Relaxed structures: Ge2Si

The amount of Sb in Ge2Si was varied, by putting it in place of one Ge atom (site 3 of 8) in cells of 36 and 12 atoms. In each cell the atoms and the lattice relaxed.

Ge2Si (P3m1), relaxed in r2SCAN (VASP):
{"group": "P3m1", "cell": {"a": 3.934, "c": 19.509}, "sites": [["Ge", "1a", 0, 0, 0.1859], ["Ge", "1a", 0, 0, 0.312], ["Ge", "1a", 0, 0, 0.6468], ["Ge", "1a", 0, 0, 0.8558], ["Ge", "1c", "2/3", "1/3", 0.1419], ["Ge", "1c", "2/3", "1/3", 0.3557], ["Ge", "1c", "2/3", "1/3", 0.4821], ["Ge", "1c", "2/3", "1/3", 0.8114], ["Si", "1a", 0, 0, 0.5229], ["Si", "1a", 0, 0, 0.9796], ["Si", "1c", "2/3", "1/3", 0.018], ["Si", "1c", "2/3", "1/3", 0.688]]}

Sb substituting for Ge (site 3 of 8) in Ge2Si (P3m1), 4.17% Sb, relaxed in r2SCAN (VASP):
{"group": "P31m", "cell": {"a": 6.861, "c": 19.573}, "sites": [["Ge", "1a", 0, 0, 0.1857], ["Ge", "1a", 0, 0, 0.3119], ["Ge", "1a", 0, 0, 0.8555], ["Ge", "2b", "1/3", "2/3", 0.1847], ["Ge", "2b", "1/3", "2/3", 0.3108], ["Ge", "2b", "1/3", "2/3", 0.6452], ["Ge", "2b", "1/3", "2/3", 0.8581], ["Ge", "3c", 0, 0.6627, 0.4807], ["Ge", "3c", 0, 0.6639, 0.8143], ["Ge", "3c", 0, 0.6655, 0.354], ["Ge", "3c", 0, 0.6674, 0.1417], ["Sb", "1a", 0, 0, 0.647], ["Si", "1a", 0, 0, 0.5146], ["Si", "1a", 0, 0, 0.9798], ["Si", "2b", "1/3", "2/3", 0.5219], ["Si", "2b", "1/3", "2/3", 0.9814], ["Si", "3c", 0, 0.6439, 0.6916], ["Si", "3c", 0, 0.6674, 0.0181]]}

Sb substituting for Ge (site 3 of 8) in Ge2Si (P3m1), 4.17% Sb, relaxed in PBEsol (GPAW):
{"group": "P31m", "cell": {"a": 6.871, "c": 19.589}, "sites": [["Ge", "1a", 0, 0, 0.1856], ["Ge", "1a", 0, 0, 0.3119], ["Ge", "1a", 0, 0, 0.8556], ["Ge", "2b", "1/3", "2/3", 0.1845], ["Ge", "2b", "1/3", "2/3", 0.3107], ["Ge", "2b", "1/3", "2/3", 0.6451], ["Ge", "2b", "1/3", "2/3", 0.8581], ["Ge", "3c", 0, 0.6627, 0.4807], ["Ge", "3c", 0, 0.6642, 0.8145], ["Ge", "3c", 0, 0.6655, 0.354], ["Ge", "3c", 0, 0.6675, 0.1416], ["Sb", "1a", 0, 0, 0.647], ["Si", "1a", 0, 0, 0.5149], ["Si", "1a", 0, 0, 0.98], ["Si", "2b", "1/3", "2/3", 0.5218], ["Si", "2b", "1/3", "2/3", 0.9817], ["Si", "3c", 0, 0.6452, 0.6916], ["Si", "3c", 0, 0.6675, 0.0179]]}

Sb substituting for Ge (site 3 of 8) in Ge2Si (P3m1), 12.5% Sb, relaxed in r2SCAN (VASP):
12
Lattice="2.0039 -3.4708 0 -4.0077 0 0 0 0 -19.7535" pbc="T T T"
Si 0 0 -19.44
Ge 0 0 -17.015
Ge 0 -2.314 -16.214
Si 0 -2.314 -13.817
Sb 0 0 -12.71
Si 0 0 -10.089
Ge 0 -2.314 -9.4
Ge 0 -2.314 -6.916
Ge 0 0 -6.102
Ge 0 0 -3.63
Ge 0 -2.314 -2.806
Si 0 -2.314 -0.383

Sb substituting for Ge (site 3 of 8) in Ge2Si (P3m1), 12.5% Sb, relaxed in PBEsol (GPAW):
12
Lattice="2.0054 -3.4734 0 -4.0108 0 0 0 0 -19.7043" pbc="T T T"
Si 0 0 -19.398
Ge 0 0 -16.97
Ge 0 -2.316 -16.176
Si 0 -2.316 -13.772
Sb 0 0 -12.676
Si 0 0 -10.071
Ge 0 -2.316 -9.386
Ge 0 -2.316 -6.902
Ge 0 0 -6.091
Ge 0 0 -3.616
Ge 0 -2.316 -2.797
Si 0 -2.316 -0.371
